Relaxed structures: GeSiO4

Films of GeSiO4 with (100) faces were cut to different thicknesses. Each has the bulk's composition, and bare surfaces. Indices refer to the conventional cell of the ordered crystal (Cmmm). On the tetragonal axes of the simpler crystal in which Si and Ge aren't told apart, (100) is of the type {110}. The in-plane lattice was held at the bulk's, and all atoms relaxed.

The (100) surface of GeSiO4 (Cmmm), 6.1 Å film, relaxed in r2SCAN:
12
Lattice="6.1107 0 0 0 2.7703 0 0 0 18.5497" pbc="T T F"
O 3.055 1.385 6.389
Ge 3.055 0 7.468
O 1.094 0 7.68
O 5.017 0 7.68
Si 0 1.385 8.015
O 3.055 1.385 8.88
O 0 1.385 9.67
Si 3.055 1.385 10.534
O 1.962 0 10.869
O 4.149 0 10.869
Ge 0 0 11.082
O 0 1.385 12.161

The (100) surface of GeSiO4 (Cmmm), 9.2 Å film, relaxed in r2SCAN:
18
Lattice="6.1107 0 0 0 2.7703 0 0 0 21.6142" pbc="T T F"
O 3.055 1.385 6.539
Ge 3.055 0 7.636
O 1.083 0 7.656
O 5.028 0 7.656
Si 0 1.385 7.898
O 3.055 1.385 9.022
O 0 1.385 9.584
Ge 0 0 10.807
O 1.885 0 10.807
O 4.226 0 10.807
Si 3.055 1.385 10.807
O 0 1.385 12.03
O 3.055 1.385 12.593
Si 0 1.385 13.716
O 1.083 0 13.959
Ge 3.055 0 13.978
O 5.028 0 13.959
O 3.055 1.385 15.075

The (100) surface of GeSiO4 (Cmmm), 12.3 Å film, relaxed in r2SCAN:
24
Lattice="6.1107 0 0 0 2.7703 0 0 0 24.6787" pbc="T T F"
O 3.055 1.385 6.494
Ge 3.055 0 7.586
O 1.086 0 7.695
O 5.025 0 7.695
Si 0 1.385 7.97
O 3.055 1.385 8.973
O 0 1.385 9.649
Si 3.055 1.385 10.703
O 1.907 0 10.799
O 4.203 0 10.799
Ge 0 0 10.921
O 0 1.385 12.108
O 3.055 1.385 12.57
Ge 3.055 0 13.757
O 1.148 0 13.88
O 4.963 0 13.88
Si 0 1.385 13.975
O 3.055 1.385 15.029
O 0 1.385 15.705
Si 3.055 1.385 16.708
O 1.97 0 16.984
O 4.141 0 16.984
Ge 0 0 17.092
O 0 1.385 18.185

The (100) surface of GeSiO4 (Cmmm), 15.3 Å film, relaxed in r2SCAN:
30
Lattice="6.1107 0 0 0 2.7703 0 0 0 27.7432" pbc="T T F"
O 3.055 1.385 6.543
Ge 3.055 0 7.637
O 1.084 0 7.705
O 5.026 0 7.705
Si 0 1.385 7.966
O 3.055 1.385 9.025
O 0 1.385 9.647
O 1.903 0 10.838
O 4.208 0 10.838
Si 3.055 1.385 10.776
Ge 0 0 10.901
O 0 1.385 12.089
O 3.055 1.385 12.632
O 1.132 0 13.872
Ge 3.055 0 13.872
O 4.979 0 13.872
Si 0 1.385 13.872
O 3.055 1.385 15.111
O 0 1.385 15.654
Ge 0 0 16.842
O 1.903 0 16.906
O 4.208 0 16.906
Si 3.055 1.385 16.967
O 0 1.385 18.096
O 3.055 1.385 18.719
Si 0 1.385 19.777
O 1.084 0 20.038
O 5.026 0 20.038
Ge 3.055 0 20.107
O 3.055 1.385 21.201
